Relaxed structures: NaSr3RuO6

In NaSr3RuO6, one Ru atom in 4 was replaced by Mn, Fe or Rh. All runs used one cell of 44 atoms, in which the atoms and the lattice relaxed.

Mn substituting for Ru in NaSr3RuO6 (R-3c), 1 in 4, spin-polarized, not the ground state, relaxed in r2SCAN:
{"group": "R-3", "cell": {"a": 9.598, "c": 22.966}, "sites": [["Mn", "3a", 0, 0, 0], ["Na", "6c", 0, 0, 0.1231], ["Na", "6c", 0, 0, 0.3748], ["O", "18f", 0.0201, 0.8456, 0.049], ["O", "18f", 0.0215, 0.8452, 0.5495], ["O", "18f", 0.0236, 0.1772, 0.7996], ["O", "18f", 0.0241, 0.1769, 0.2995], ["Ru", "3b", 0, 0, 0.5], ["Ru", "6c", 0, 0, 0.25], ["Sr", "18f", 0.0006, 0.6448, 0.1238], ["Sr", "18f", 0.0073, 0.6425, 0.6253]]}

Mn substituting for Ru in NaSr3RuO6 (R-3c), 1 in 4, spin-polarized, not the ground state, relaxed in PBEsol:
{"group": "R-3", "cell": {"a": 9.516, "c": 22.905}, "sites": [["Mn", "3a", 0, 0, 0], ["Na", "6c", 0, 0, 0.1231], ["Na", "6c", 0, 0, 0.3748], ["O", "18f", 0.0201, 0.8452, 0.0488], ["O", "18f", 0.0219, 0.8443, 0.5495], ["O", "18f", 0.0235, 0.1782, 0.7997], ["O", "18f", 0.024, 0.178, 0.2994], ["Ru", "3b", 0, 0, 0.5], ["Ru", "6c", 0, 0, 0.2499], ["Sr", "18f", 0.0006, 0.6443, 0.1239], ["Sr", "18f", 0.0071, 0.6421, 0.6253]]}

Fe substituting for Ru in NaSr3RuO6 (R-3c), 1 in 4, spin-polarized, not the ground state, relaxed in r2SCAN:
{"group": "R-3", "cell": {"a": 9.592, "c": 22.965}, "sites": [["Fe", "3a", 0, 0, 0], ["Na", "6c", 0, 0, 0.1237], ["Na", "6c", 0, 0, 0.3748], ["O", "18f", 0.0191, 0.8496, 0.0477], ["O", "18f", 0.0221, 0.1776, 0.2996], ["O", "18f", 0.0223, 0.1775, 0.8002], ["O", "18f", 0.0254, 0.8464, 0.5498], ["Ru", "3b", 0, 0, 0.5], ["Ru", "6c", 0, 0, 0.2498], ["Sr", "18f", 0.0003, 0.3578, 0.8753], ["Sr", "18f", 0.0034, 0.6418, 0.6252]]}

Fe substituting for Ru in NaSr3RuO6 (R-3c), 1 in 4, spin-polarized, not the ground state, relaxed in PBEsol:
{"group": "R-3", "cell": {"a": 9.51, "c": 22.909}, "sites": [["Fe", "3a", 0, 0, 0], ["Na", "6c", 0, 0, 0.1237], ["Na", "6c", 0, 0, 0.3748], ["O", "18f", 0.019, 0.8486, 0.0476], ["O", "18f", 0.0222, 0.1788, 0.2996], ["O", "18f", 0.0223, 0.1786, 0.8002], ["O", "18f", 0.0255, 0.8454, 0.5498], ["Ru", "3b", 0, 0, 0.5], ["Ru", "6c", 0, 0, 0.2498], ["Sr", "18f", 0.0004, 0.3584, 0.8753], ["Sr", "18f", 0.0036, 0.6414, 0.6251]]}

Rh substituting for Ru in NaSr3RuO6 (R-3c), 1 in 4, spin-polarized, not the ground state, relaxed in r2SCAN (doubtful):
{"group": "R-3", "cell": {"a": 9.626, "c": 23.007}, "sites": [["Na", "6c", 0, 0, 0.1239], ["Na", "6c", 0, 0, 0.3749], ["O", "18f", 0.0229, 0.1774, 0.7999], ["O", "18f", 0.0229, 0.1775, 0.2996], ["O", "18f", 0.0233, 0.8457, 0.5498], ["O", "18f", 0.0239, 0.8448, 0.0496], ["Rh", "3a", 0, 0, 0], ["Ru", "3b", 0, 0, 0.5], ["Ru", "6c", 0, 0, 0.2497], ["Sr", "18f", 0.0001, 0.3585, 0.8749], ["Sr", "18f", 0.0003, 0.6418, 0.625]]}

Rh substituting for Ru in NaSr3RuO6 (R-3c), 1 in 4, spin-polarized, not the ground state, relaxed in PBEsol (doubtful):
{"group": "R-3", "cell": {"a": 9.539, "c": 22.956}, "sites": [["Na", "6c", 0, 0, 0.124], ["Na", "6c", 0, 0, 0.375], ["O", "18f", 0.022, 0.8441, 0.5496], ["O", "18f", 0.0221, 0.8416, 0.0503], ["O", "18f", 0.0232, 0.1781, 0.7995], ["O", "18f", 0.0242, 0.1784, 0.2995], ["Rh", "3a", 0, 0, 0], ["Ru", "3b", 0, 0, 0.5], ["Ru", "6c", 0, 0, 0.25], ["Sr", "18f", 0.0004, 0.6419, 0.1248], ["Sr", "18f", 0.003, 0.642, 0.6251]]}
